Computed properties of Fe2NiPt4In (Fmmm)

Fe2NiPt4In was modelled from Fe3Pt4Al (Pmmm) by replacing Al by In, then replacing 33.3% of the Fe by Ni in an ordered pattern.

We optimised the atoms and lattice with plane-wave r2SCAN in our DFT code, keeping the symmetry. We then ran the hybrid HSE06 (our DFT code) on the result. For comparison we relaxed it with PBEsol (our DFT code).

Computing times, on virtual CPUs of a shared AMD EPYC server
Method | k-points | One run
r2SCAN (our DFT code) | 6×6×6 | 2.9 min on 2 CPUs
r2SCAN (VASP) | 6×6×6 | not given
PBEsol (our DFT code) | 6×6×6 | 2.9 min on 2 CPUs
r2SCAN+rVV10 (our DFT code) | 6×6×6 | 85 s on 2 CPUs
HSE06 (our DFT code) | 6×6×6 | 2.6 min on 16 CPUs
PBEsol+DMFT (w2dynamics) | 6×6×6 | not given
One run is the wall time to compute the 16-atom cell from scratch, at fixed geometry with those k-points, plus any analysis of its bands, orbitals and charges, which differs between methods. DMFT's k-points and times are for primitive cells, which can have fewer atoms, and one run covers its bands and all the iterations of its loop.

r2SCAN tends to overstate a metal's moments. HSE06 tends to make a metal's bands too wide and its moments too large, so a GGA is often nearer to measurement. The density of states is a broadened average over interpolated bands, and can be 20% or more from the value at the Fermi level itself. Bulk Fe2NiPt4In was computed with parallel spins. At its relaxed geometry under PBEsol, the lower of two antiparallel starts ends about 45 meV per magnetic atom higher, and no other order was tried.

The crystal is orthorhombic (Fmmm). Its primitive cell in extended XYZ format, in Å:
16
Lattice="3.7698 -3.9291 0 3.7698 3.9291 0 -3.7698 0 7.8882" pbc="T T T"
In 0 -0.24 3.944
In 3.77 0.24 3.944
Fe 0 0 0
Fe 3.77 0 0
Fe 3.77 -1.965 1.835
Fe 0 1.965 6.053
Ni 3.77 1.965 1.765
Ni 0 -1.965 6.123
Pt 1.885 1.965 0
Pt 1.885 -1.965 0
Pt 1.66 1.965 3.944
Pt 2.109 -1.965 3.944
Pt 5.655 0 1.893
Pt 1.885 0 1.893
Pt -1.885 0 5.995
Pt 1.885 0 5.995

Property | r2SCAN | HSE06 | PBEsol
Formation energy (eV/atom) | −0.345 | n/a | −0.240
Spin moment per atom (μB) | 1.04 | 1.09 | 0.94
Volume per atom (Å³) | 14.61 | n/a | 14.23
Density of states within 0.4 eV of E_F (states/eV per atom) | 0.57 | 0.32 | 0.74

It has no band gap in r2SCAN, and the states at the Fermi level are mainly Fe d and Pt d. It has none in HSE06 either. Dynamical mean-field theory (PBEsol+DMFT in w2dynamics; U = 6.6 eV and J = 0.82 eV on Fe d; U = 8.5 eV and J = 0.93 eV on Ni d) describes the paramagnet at 600 K. Such results depend on U and J. The paramagnet is a bad metal, in which d electrons of Fe scatter too strongly to form quasiparticles, so it has no mass enhancement. It has unscreened d moments of up to 2.8 μB.

At 0 K, the machine-learned potential MACE-MPA-0 finds no imaginary vibration in a supercell of 64 atoms. Its r2SCAN energy of mixing from Fe3Pt4In and Ni3Pt4In in the Pmmm structure is −35 meV/atom.